Relaxed structures: NaLiTa2O6

In NaLiTa2O6, every Na atom was replaced by K or Ag. Each began in the structure of NaLiTa2O6, and the atoms and the lattice relaxed within its symmetry.

NaLiTa2O6 (Cmmm), unstable to distortion according to a learned potential, relaxed in PBE (VASP):
{"group": "Cmmm", "cell": {"a": 7.737, "b": 7.776, "c": 3.97}, "sites": [["Li", "2d", 0, 0, 0.5], ["Na", "2c", 0, 0.5, 0.5], ["O", "4f", 0.25, 0.25, 0.5], ["O", "4g", 0.188, 0, 0], ["O", "4i", 0, 0.3092, 0], ["Ta", "4e", 0.25, 0.25, 0]]}

KLiTa2O6 (Cmmm), unstable to distortion according to a learned potential, relaxed in PBE (VASP):
{"group": "Cmmm", "cell": {"a": 7.955, "b": 8.0, "c": 3.995}, "sites": [["K", "2c", 0, 0.5, 0.5], ["Li", "2d", 0, 0, 0.5], ["O", "4f", 0.25, 0.25, 0.5], ["O", "4g", 0.2302, 0, 0], ["O", "4i", 0, 0.2635, 0], ["Ta", "4e", 0.25, 0.25, 0]]}

KLiTa2O6 (Cmmm), unstable to distortion according to a learned potential, relaxed in r2SCAN (VASP):
{"group": "Cmmm", "cell": {"a": 7.876, "b": 7.938, "c": 3.967}, "sites": [["K", "2c", 0, 0.5, 0.5], ["Li", "2d", 0, 0, 0.5], ["O", "4f", 0.25, 0.25, 0.5], ["O", "4g", 0.2242, 0, 0], ["O", "4i", 0, 0.2697, 0], ["Ta", "4e", 0.25, 0.25, 0]]}

AgLiTa2O6 (Cmmm), unstable to distortion according to a learned potential, relaxed in r2SCAN (VASP):
{"group": "Cmmm", "cell": {"a": 7.729, "b": 7.755, "c": 3.95}, "sites": [["Ag", "2c", 0, 0.5, 0.5], ["Li", "2d", 0, 0, 0.5], ["O", "4f", 0.25, 0.25, 0.5], ["O", "4g", 0.1953, 0.5, 0], ["O", "4i", 0, 0.1876, 0], ["Ta", "4e", 0.25, 0.25, 0]]}

AgLiTa2O6 (Cmmm), held on the lattice of NaLiTa2O6, relaxed in PBE (VASP):
{"group": "Cmmm", "cell": {"a": 7.737, "b": 7.776, "c": 3.97}, "sites": [["Ag", "2c", 0, 0.5, 0.5], ["Li", "2d", 0, 0, 0.5], ["O", "4f", 0.25, 0.25, 0.5], ["O", "4g", 0.1855, 0, 0], ["O", "4i", 0, 0.3066, 0], ["Ta", "4e", 0.25, 0.25, 0]]}

AgLiTa2O6 (Cmmm), held on the lattice of NaLiTa2O6, relaxed in r2SCAN (VASP):
{"group": "Cmmm", "cell": {"a": 7.663, "b": 7.701, "c": 3.944}, "sites": [["Ag", "2c", 0, 0.5, 0.5], ["Li", "2d", 0, 0, 0.5], ["O", "4f", 0.25, 0.25, 0.5], ["O", "4g", 0.1838, 0, 0], ["O", "4i", 0, 0.3091, 0], ["Ta", "4e", 0.25, 0.25, 0]]}
